Relaxed structures: CrNbCN

One point defect at a time was put into CrNbCN: C vacancy; Cr-on-Nb antisite; O interstitial. The perfect cell has 32 atoms. Its lattice was held, and the atoms relaxed.

CrNbCN (P4/mmm), spin-polarized, relaxed in PBEsol:
{"group": "P4/mmm", "cell": {"a": 3.075, "c": 4.192}, "sites": [["C", "1d", 0.5, 0.5, 0.5], ["Cr", "1c", 0.5, 0.5, 0], ["N", "1a", 0, 0, 0], ["Nb", "1b", 0, 0, 0.5]]}

A neutral C vacancy in CrNbCN (P4/mmm), 32-atom cell, spin-polarized, relaxed in PBEsol:
{"group": "I4/mmm", "cell": {"a": 6.151, "c": 16.767}, "sites": [["C", "2b", 0, 0, 0.5], ["C", "4c", 0, 0.5, 0], ["C", "4d", 0, 0.5, 0.25], ["C", "4e", 0, 0, 0.2508], ["Cr", "4e", 0, 0, 0.1316], ["Cr", "4e", 0, 0, 0.3729], ["Cr", "8g", 0, 0.5, 0.1229], ["N", "16m", 0.2451, 0.2451, 0.1245], ["Nb", "8f", 0.25, 0.25, 0.25], ["Nb", "8h", 0.2451, 0.2451, 0.5]]}

A neutral Cr-on-Nb antisite in CrNbCN (P4/mmm), 32-atom cell, spin-polarized, relaxed in PBEsol:
{"group": "I-42m", "cell": {"a": 6.151, "c": 16.767}, "sites": [["C", "8i", 0.2439, 0.2439, 0.0013], ["C", "8i", 0.2499, 0.2499, 0.2507], ["Cr", "2a", 0, 0, 0], ["Cr", "8i", 0.2458, 0.2458, 0.8766], ["Cr", "8i", 0.2494, 0.2494, 0.1254], ["N", "4e", 0, 0, 0.1214], ["N", "4e", 0, 0, 0.375], ["N", "8h", 0, 0.5, 0.1249], ["Nb", "2b", 0, 0, 0.5], ["Nb", "4c", 0, 0.5, 0], ["Nb", "4d", 0, 0.5, 0.25], ["Nb", "4e", 0, 0, 0.2493]]}

A neutral O interstitial in CrNbCN (P4/mmm), 32-atom cell, spin-polarized, relaxed in PBEsol:
33
Lattice="6.1509 0 0 0 6.1509 0 -3.0755 3.0755 8.3833" pbc="T T T"
Cr 1.538 1.592 0.027
Cr 1.538 4.557 0.028
N 0.489 6.15 0.067
N 2.587 6.15 0.067
C 4.613 1.53 2.034
C 4.613 4.621 2.034
C 1.538 1.559 2.102
Nb -0.005 3.075 2.117
Nb 3.081 3.075 2.117
C 1.538 4.591 2.102
Nb 0.01 6.151 2.057
Nb 3.065 6.151 2.057
Cr 4.613 1.589 4.136
Cr 4.613 4.557 4.135
Cr 1.538 4.667 4.134
Cr 1.538 7.637 4.134
N -0.008 3.076 4.223
N 3.083 3.076 4.223
N -0.036 6.151 4.154
N 3.112 6.151 4.154
C 1.538 4.686 6.155
Nb -0.008 6.151 6.212
Nb 3.083 6.151 6.212
C 1.538 7.616 6.156
C -1.538 4.594 6.255
C -1.538 7.708 6.255
Nb 0.038 3.076 6.419
Nb 3.038 3.076 6.419
O 1.538 3.077 7.799
Cr 1.538 4.887 8.377
N 0.049 6.151 8.365
N 3.026 6.151 8.365
Cr 1.538 7.416 8.377
